Relaxed structures: Ti3Rh2Pt2

Films of Ti3Rh2Pt2 with (001) faces were cut to different thicknesses. Each has the bulk's composition, and bare surfaces. Indices refer to the conventional cell of the ordered crystal (C2/m). The in-plane lattice was held at the bulk's, and all atoms relaxed.

Ti3Rh2Pt2 (C2/m), relaxed in SG4 (VASP):
{"group": "C2/m", "cell": {"a": 8.509, "b": 3.865, "c": 6.448, "beta": 103.54}, "sites": [["Pt", "4i", 0.1331, 0, 0.4181], ["Rh", "4i", 0.1984, 0.5, 0.1281], ["Ti", "2a", 0, 0, 0], ["Ti", "4i", 0.0967, 0.5, 0.7084]]}

The (001) surface of Ti3Rh2Pt2 (C2/m), 6.3 Å film, relaxed in r2SCAN (our DFT code):
7
Lattice="3.8932 0 0 -1.9466 4.2682 0 0 0 18.2357" pbc="T T F"
Pt 0 1.574 6.692
Ti 0 4.246 7.192
Rh 1.947 3.034 8.348
Ti 0 1.531 9.118
Rh 1.947 0.027 9.887
Ti 1.947 3.084 11.044
Pt 0 1.487 11.543

The (001) surface of Ti3Rh2Pt2 (C2/m), 6.3 Å film, relaxed in PBEsol (our DFT code):
7
Lattice="3.8632 0 0 -1.9316 4.2581 0 0 0 18.2357" pbc="T T F"
Pt 0 1.629 6.703
Ti 1.932 0.014 7.207
Rh 1.932 3.049 8.339
Ti 0 1.527 9.118
Rh 1.932 0.005 9.897
Ti 1.932 3.04 11.029
Pt 0 1.425 11.532

The (001) surface of Ti3Rh2Pt2 (C2/m), 6.3 Å film, relaxed in SG4 (VASP):
7
Lattice="3.8664 0 0 -1.9332 4.2537 0 0 0 18.2357" pbc="T T F"
Pt 0 1.65 6.699
Ti 1.933 0.034 7.209
Rh 1.933 3.049 8.334
Ti 0 1.526 9.118
Rh 1.933 0.002 9.902
Ti 1.933 3.017 11.026
Pt 0 1.401 11.537

The (001) surface of Ti3Rh2Pt2 (C2/m), 12.6 Å film, relaxed in r2SCAN (our DFT code):
14
Lattice="3.8932 0 0 -1.9466 4.2682 0 0 0 24.5114" pbc="T T F"
Pt 0 1.558 6.676
Ti 0 4.222 7.148
Rh 1.947 2.999 8.303
Ti 0 1.419 9.079
Rh 1.947 0.016 9.86
Ti 1.947 2.806 10.931
Pt 0 1.036 11.726
Pt 0 3.556 12.786
Ti 1.947 1.786 13.581
Rh 0 0.308 14.651
Ti 0 3.173 15.432
Rh 1.947 1.593 16.208
Ti 0 0.37 17.364
Pt 0 3.034 17.836

The (001) surface of Ti3Rh2Pt2 (C2/m), 12.6 Å film, relaxed in PBEsol (our DFT code):
14
Lattice="3.8632 0 0 -1.9316 4.2581 0 0 0 24.5114" pbc="T T F"
Pt 0 1.68 6.721
Ti 1.932 0.053 7.199
Rh 1.932 3.069 8.304
Ti 0 1.47 9.121
Rh 1.932 0.042 9.885
Ti 1.932 2.806 10.943
Pt 0 1.031 11.754
Pt 0 3.55 12.758
Ti 1.932 1.775 13.568
Rh 0 0.281 14.626
Ti 0 3.111 15.391
Rh 1.932 1.513 16.207
Ti 0 0.27 17.312
Pt 0 2.901 17.791

The (001) surface of Ti3Rh2Pt2 (C2/m), 12.6 Å film, relaxed in SG4 (VASP):
14
Lattice="3.8664 0 0 -1.9332 4.2537 0 0 0 24.5114" pbc="T T F"
Pt 0 1.704 6.717
Ti 1.933 0.077 7.206
Rh 1.933 3.073 8.3
Ti 0 1.48 9.123
Rh 1.933 0.045 9.892
Ti 1.933 2.799 10.944
Pt 0 1.028 11.759
Pt 0 3.549 12.753
Ti 1.933 1.777 13.567
Rh 0 0.278 14.62
Ti 0 3.096 15.389
Rh 1.933 1.503 16.212
Ti 0 0.246 17.305
Pt 0 2.872 17.794

The (001) surface of Ti3Rh2Pt2 (C2/m), 18.8 Å film, relaxed in r2SCAN (our DFT code):
21
Lattice="3.8932 0 0 -1.9466 4.2682 0 0 0 30.7871" pbc="T T F"
Pt 0 1.521 6.644
Ti 0 4.184 7.115
Rh 1.947 2.962 8.267
Ti 0 1.378 9.05
Rh 0 4.242 9.828
Ti 1.947 2.77 10.894
Pt 0 0.996 11.694
Pt 0 3.513 12.767
Ti 1.947 1.748 13.538
Rh 0 0.259 14.611
Ti 0 3.061 15.394
Rh 1.947 1.595 16.177
Ti 0 0.107 17.25
Pt 0 2.61 18.02
Pt 1.947 0.859 19.093
Ti 1.947 3.353 19.893
Rh 0 1.881 20.96
Ti 1.947 0.476 21.737
Rh 1.947 3.16 22.52
Ti 0 1.939 23.673
Pt 1.947 0.334 24.143

The (001) surface of Ti3Rh2Pt2 (C2/m), 18.8 Å film, relaxed in PBEsol (our DFT code):
21
Lattice="3.8632 0 0 -1.9316 4.2581 0 0 0 30.7871" pbc="T T F"
Pt 0 1.663 6.721
Ti 1.932 0.038 7.196
Rh 1.932 3.056 8.304
Ti 0 1.454 9.12
Rh 1.932 0.027 9.886
Ti 1.932 2.802 10.937
Pt 0 1.026 11.747
Pt 0 3.541 12.769
Ti 1.932 1.775 13.558
Rh 0 0.276 14.602
Ti 0 3.054 15.394
Rh 1.932 1.574 16.185
Ti 0 0.075 17.229
Pt 0 2.567 18.018
Pt 1.932 0.824 19.04
Ti 1.932 3.306 19.85
Rh 0 1.823 20.901
Ti 1.932 0.396 21.667
Rh 1.932 3.052 22.483
Ti 0 1.812 23.591
Pt 1.932 0.187 24.067

The (001) surface of Ti3Rh2Pt2 (C2/m), 18.8 Å film, relaxed in SG4 (VASP):
21
Lattice="3.8664 0 0 -1.9332 4.2537 0 0 0 30.7871" pbc="T T F"
Pt 0 1.719 6.717
Ti 1.933 0.092 7.203
Rh 1.933 3.089 8.299
Ti 0 1.488 9.122
Rh 1.933 0.052 9.895
Ti 1.933 2.813 10.939
Pt 0 1.038 11.753
Pt 0 3.554 12.765
Ti 1.933 1.79 13.559
Rh 0 0.285 14.594
Ti 0 3.051 15.394
Rh 1.933 1.563 16.193
Ti 0 0.058 17.228
Pt 0 2.548 18.022
Pt 1.933 0.81 19.034
Ti 1.933 3.289 19.848
Rh 0 1.797 20.893
Ti 1.933 0.36 21.665
Rh 1.933 3.013 22.488
Ti 0 1.756 23.584
Pt 1.933 0.129 24.07
